Computed properties of Na2YBiTe2Se2 (P2/m)

This crystal was built from Na2AcBiSe4 (P2/m) by replacing Ac by Y, then replacing 50% of the Se by Te in an ordered pattern.

HSE06: hybrid DFT (our DFT code), gave the structure
r2SCAN: meta-GGA DFT (our DFT code), relaxed for itself
PET-MAD-S 1.6: machine-learned potential, relaxed for itself
r2SCAN+D3(BJ)-ATM: meta-GGA DFT (our DFT code), relaxed for itself

Computing times, on virtual CPUs of a shared AMD EPYC server
Method | k-points | One run
HSE06 (our DFT code) | 2×4×2 | 64 s on 1 CPU
r2SCAN (our DFT code) | 4×7×4 | 81 s on 1 CPU
r2SCAN+D3(BJ)-ATM (our DFT code) | 4×7×4 | 48 s on 1 CPU
mTASK (VASP) | 4×7×4 | not given
DD-PBE0 (VASP) | 2×4×2 | not given
PET-MAD-S 1.6 | n/a | under 1 s on 1 CPU
One run is the wall time to compute the 8-atom cell from scratch, at fixed geometry with those k-points, plus any analysis of its bands, orbitals and charges, which differs between methods. One run of DD-PBE0 (VASP) leaves out the run for its permittivity. Semilocal runs correct the energies, forces and stresses of HSE06 (our DFT code) for a coarse k-mesh, and a single run's time leaves them out.

Spin-orbit coupling is left out of the properties listed below, though the crystal holds Bi and Te. The HSE06 k-mesh is coarse, which can put its gap about 0.05 eV off.

The crystal is monoclinic (P2/m). Its primitive cell in extended XYZ format, in Å:
8
Lattice="7.7584 0 0.1393 0 4.2888 0 -2.4845 0 7.0706" pbc="T T T"
Na 0 0 0
Na -1.242 2.144 3.535
Te 0.09 0 5.344
Te 5.184 0 1.866
Se 1.58 2.144 1.937
Se 3.694 2.144 5.273
Bi 3.879 2.144 0.07
Y 2.637 0 3.605

Y has 4 Se at 2.92 and 2 Te at 3.08 Å; Bi has 2 Se at 2.96 and 4 Te at 3.09 Å.

Property | HSE06 | r2SCAN | PET-MAD-S 1.6 | r2SCAN+D3(BJ)-ATM
Band gap (eV) | 2.21 | 2.01 | n/a | 1.99
Formation energy (eV/atom) | −1.206 | −1.253 | −1.256 | −1.262
Volume per atom (Å³) | 29.59 | 29.65 | 29.63 | 29.04
Bulk modulus (GPa) | n/a | n/a | 32 | n/a
Harmonic-mean hole mass (m_e) | n/a | 0.60 | n/a | 0.58
Shear modulus (GPa) | n/a | n/a | 21 | n/a

In HSE06 the gap is indirect. mTASK in the program VASP disagrees on the band gap, giving 2.78 eV.

At 0 K, HSE06 finds no imaginary vibration at the zone centre. Its HSE06 energy of mixing from Na2YBiSe4 and Na2YBiTe4 in the P2/m structure is +16 meV/atom.